Na6SbPS8 (P-4)

Na6SbPS8 was modelled from Na3PS4 (P-421c) by replacing 50% of the P by Sb in an ordered pattern.

We optimised the atoms and lattice with plane-wave PBE in VASP, keeping the symmetry. We then ran the hybrid HSE06@PBE (GPAW) on the result. For comparison we relaxed it with the machine-learned potential MACE-MPA-0.

Computing times, on virtual CPUs of a shared server
Method | k-points | One run
PBE (VASP) | 4×4×4 | not given
r2SCAN+D3(BJ) (GPAW) | 4×4×4 | 14 min on 8 CPUs
HSE06@PBE (GPAW) | 2×2×2 | 1.8 min on 4 CPUs
MACE-MPA-0 | n/a | under 1 s on 1 CPU
One run is the wall time to compute the 16-atom cell from scratch, at fixed geometry with those k-points, plus any analysis of its bands, orbitals and charges, which differs between methods.

The formation energy's elemental references include orthorhombic P and the S8 molecule.

Property | PBE | HSE06@PBE | MACE-MPA-0
Band gap (eV) | 1.79 | 2.84 | n/a
Formation energy (eV/atom) | −0.821 | n/a | −0.838
Volume per atom (Å³) | 23.03 | n/a | 23.07
Mean static permittivity | 11.6 | n/a | n/a
Bulk modulus (GPa) | 22 | n/a | 22

In PBE the gap is direct; the valence edge is mainly S p; the conduction edge is mainly S p and Sb s. Local-orbital PBE in the program CP2K has no result, as its relaxation didn't settle in 14 steps.

At 0 K, PBE finds no imaginary vibration at the zone centre. Its PBE energy of mixing from Na3PS4 and Na3SbS4 in the P-421c structure is +6 meV/atom.

The crystal is tetragonal (P-4). Its primitive cell in POSCAR format:
Na6SbPS8
1.0
7.1243 0 0
0 7.1243 0
0 0 7.2591
Na Sb P S
6 1 1 8
Direct
0 0.5 0.4193
0.5 0 0.5807
0.5 0 0.0728
0 0.5 0.9272
0 0 0
0.5 0.5 0.5
0 0 0.5
0.5 0.5 0
0.3154 0.349 0.1635
0.349 0.6846 0.8365
0.651 0.3154 0.8365
0.7888 0.1719 0.315
0.2112 0.8281 0.315
0.6846 0.651 0.1635
0.1719 0.2112 0.685
0.8281 0.7888 0.685